Relaxed structures: ZrPbO4

In ZrPbO4, one O atom in 16 was replaced by H or S. All runs used one cell of 24 atoms, in which the atoms and the lattice relaxed.

ZrPbO4 (C2/c), relaxed in r2SCAN:
{"group": "C2/c", "cell": {"a": 7.365, "b": 10.764, "c": 5.208, "beta": 134.99}, "sites": [["O", "8f", 0.2169, 0.2185, 0.2434], ["O", "8f", 0.2235, 0.4685, 0.1903], ["Pb", "4e", 0, 0.1251, 0.75], ["Zr", "4e", 0, 0.375, 0.25]]}

ZrPbO4 (started in C2/c), relaxed in PBEsol (doubtful: it relaxed to a cell whose proportions differ from the given one's by over 8%):
{"group": "I4_1/a", "origin": 2, "cell": {"a": 5.2, "c": 10.7}, "sites": [["O", "16f", 0.2169, 0.4721, 0.2798], ["Pb", "4b", 0, 0.25, 0.625], ["Zr", "4a", 0, 0.25, 0.125]]}

ZrPbO4 (C2/c), relaxed in r2SCAN+rVV10:
{"group": "C2/c", "cell": {"a": 7.349, "b": 10.711, "c": 5.197, "beta": 135.0}, "sites": [["O", "8f", 0.2167, 0.2194, 0.6906], ["O", "8f", 0.224, 0.4694, 0.7572], ["Pb", "4e", 0, 0.125, 0.75], ["Zr", "4e", 0, 0.375, 0.25]]}

ZrPbO4 (C2/c), relaxed in HISS:
{"group": "C2/c", "cell": {"a": 7.298, "b": 10.643, "c": 5.162, "beta": 134.97}, "sites": [["O", "8f", 0.2086, 0.2175, 0.6817], ["O", "8f", 0.2232, 0.4675, 0.764], ["Pb", "4e", 0, 0.1248, 0.75], ["Zr", "4e", 0, 0.3749, 0.25]]}

H substituting for O in ZrPbO4 (C2/c), 1 in 16, relaxed in r2SCAN:
24
Lattice="-2.784 2.6601 -5.3407 2.5959 -2.747 -5.2946 -5.1166 -5.1453 -0.1359" pbc="T T T"
Pb -5.293 -5.201 -10.67
Zr -2.614 -2.541 -10.671
O -3.88 -3.749 -9.206
O -1.541 -1.345 -9.148
Zr -2.751 -5.18 -8.137
Pb -0.123 -2.721 -7.951
O -4.051 -6.292 -7.038
O -4.349 -1.07 -7.003
O -1.185 1.006 -7.046
O -1.181 -4.677 -6.879
O -3.791 -3.869 -6.482
O -1.613 -1.293 -6.404
Zr -0.131 -0.046 -5.361
Pb -2.694 -2.625 -5.196
O -6.368 -3.667 -4.469
O -1.169 -3.81 -4.319
O 1.21 -1.385 -4.291
O -4.071 -1.281 -4.318
O -1.2 -1.209 -3.765
O -4.012 -3.952 -3.697
Pb -2.516 -5.225 -2.823
Zr -0.015 -2.598 -2.699
H -4.101 -4.176 -1.16
O -1.029 -1.373 -1.112

H substituting for O in ZrPbO4 (C2/c), 1 in 16, relaxed in PBEsol (doubtful: it relaxed to a cell whose proportions differ from the given one's by over 8%):
24
Lattice="-2.7872 2.6525 -5.3043 2.5885 -2.7447 -5.2558 -5.108 -5.1312 -0.1429" pbc="T T T"
Pb -5.281 -5.184 -10.625
Zr -2.611 -2.539 -10.592
O -3.868 -3.749 -9.166
O -1.546 -1.344 -9.099
Zr -2.765 -5.169 -8.082
Pb -0.131 -2.722 -7.895
O -4.062 -6.281 -6.975
O -1.199 0.99 -6.964
O -4.343 -1.072 -6.932
O -1.186 -4.702 -6.822
O -3.788 -3.871 -6.463
O -1.615 -1.296 -6.388
Zr -0.134 -0.051 -5.311
Pb -2.696 -2.621 -5.163
O -6.362 -3.66 -4.423
O -1.161 -3.807 -4.275
O -4.063 -1.268 -4.264
O 1.208 -1.38 -4.233
O -1.204 -1.216 -3.76
O -4.027 -3.945 -3.694
Pb -2.514 -5.22 -2.81
Zr -0.014 -2.6 -2.678
H -4.106 -4.099 -1.202
O -1.035 -1.365 -1.135

S substituting for O in ZrPbO4 (C2/c), 1 in 16, relaxed in r2SCAN:
24
Lattice="-3.2247 2.956 -6.0529 2.1523 -2.3806 -5.2469 -5.3207 -5.2795 -0.2423" pbc="T T T"
O -4.701 -3.244 -9.619
O -2.314 -0.972 -9.618
Zr -3.624 -4.679 -8.61
Pb -0.937 -1.943 -8.311
O -2.094 1.69 -7.894
O -4.773 -0.78 -7.767
O -4.867 -6.017 -7.593
O -2.126 -3.532 -7.62
O -4.548 -3.78 -6.829
O -1.904 -1.031 -6.465
Pb -3.084 2.595 -5.997
Zr -5.496 0.14 -5.904
Pb -3.051 -2.707 -5.746
Zr -0.338 0.039 -5.483
O -6.958 -3.624 -5.026
O -4.506 -1.36 -4.984
O 0.682 -1.444 -4.507
O -1.589 -3.619 -4.442
O -4.436 -3.941 -4.17
O -1.59 -0.858 -3.781
Pb -2.978 -4.903 -2.873
Zr -0.455 -2.269 -2.836
S -4.385 -3.519 -1.159
O -1.327 -1.411 -1.03

S substituting for O in ZrPbO4 (C2/c), 1 in 16, relaxed in PBEsol (doubtful: it relaxed to a cell whose proportions differ from the given one's by over 8%):
24
Lattice="-3.258 2.969 -6.0449 2.1378 -2.3708 -5.2106 -5.2966 -5.2399 -0.2534" pbc="T T T"
O -4.728 -3.215 -9.614
O -2.36 -0.925 -9.593
Zr -3.651 -4.631 -8.581
Pb -0.967 -1.915 -8.3
O -2.129 1.701 -7.868
O -4.799 -0.747 -7.735
O -4.853 -5.985 -7.55
O -2.131 -3.527 -7.576
O -4.565 -3.739 -6.823
O -1.923 -1.002 -6.453
Pb -3.098 2.624 -5.981
Zr -5.512 0.167 -5.902
Pb -3.06 -2.677 -5.714
Zr -0.354 0.039 -5.456
O -6.963 -3.594 -5.002
O -4.514 -1.309 -4.959
O 0.674 -1.412 -4.465
O -1.593 -3.607 -4.404
O -4.444 -3.887 -4.178
O -1.603 -0.864 -3.787
Pb -2.974 -4.863 -2.882
Zr -0.464 -2.249 -2.816
S -4.375 -3.451 -1.182
O -1.323 -1.392 -1.032

S substituting for O in ZrPbO4 (C2/c), 1 in 16, relaxed in r2SCAN+rVV10:
24
Lattice="-3.1867 2.9408 -6.0083 2.1612 -2.3713 -5.228 -5.3008 -5.2623 -0.2226" pbc="T T T"
O -4.653 -3.242 -9.568
O -2.262 -0.969 -9.563
Zr -3.582 -4.678 -8.554
Pb -0.902 -1.955 -8.261
O -2.042 1.662 -7.821
O -4.714 -0.799 -7.697
O -2.081 -3.534 -7.553
O -4.814 -6.017 -7.526
O -4.52 -3.753 -6.794
O -1.892 -1.009 -6.446
Pb -3.051 2.591 -5.951
Zr -5.452 0.143 -5.856
Pb -3.02 -2.686 -5.707
Zr -0.319 0.047 -5.46
O -6.904 -3.606 -4.967
O -4.461 -1.349 -4.922
O 0.703 -1.429 -4.472
O -1.562 -3.6 -4.412
O -4.399 -3.934 -4.138
O -1.576 -0.866 -3.776
Pb -2.959 -4.905 -2.839
Zr -0.444 -2.272 -2.817
S -4.372 -3.501 -1.147
O -1.337 -1.389 -1.038

S substituting for O in ZrPbO4 (C2/c), 1 in 16, relaxed in HISS:
24
Lattice="-3.0957 2.917 -5.9613 2.1726 -2.3504 -5.2248 -5.2791 -5.2708 -0.1772" pbc="T T T"
O -4.543 -3.202 -9.461
O -2.164 -1.01 -9.472
Zr -3.494 -4.685 -8.497
Pb -0.848 -1.966 -8.18
O -1.952 1.683 -7.801
O -4.677 -0.792 -7.677
O -4.802 -5.966 -7.496
O -2.017 -3.512 -7.52
O -4.402 -3.772 -6.701
O -1.823 -1.052 -6.376
Pb -2.965 2.576 -5.923
Zr -5.368 0.124 -5.776
Pb -2.955 -2.689 -5.679
Zr -0.273 0.061 -5.43
O -6.803 -3.578 -4.942
O -4.403 -1.411 -4.901
O 0.711 -1.468 -4.488
O -1.516 -3.55 -4.428
O -4.335 -3.98 -4.052
O -1.518 -0.807 -3.711
Pb -2.948 -4.92 -2.775
Zr -0.424 -2.277 -2.824
S -4.366 -3.543 -1.085
O -1.262 -1.442 -0.988
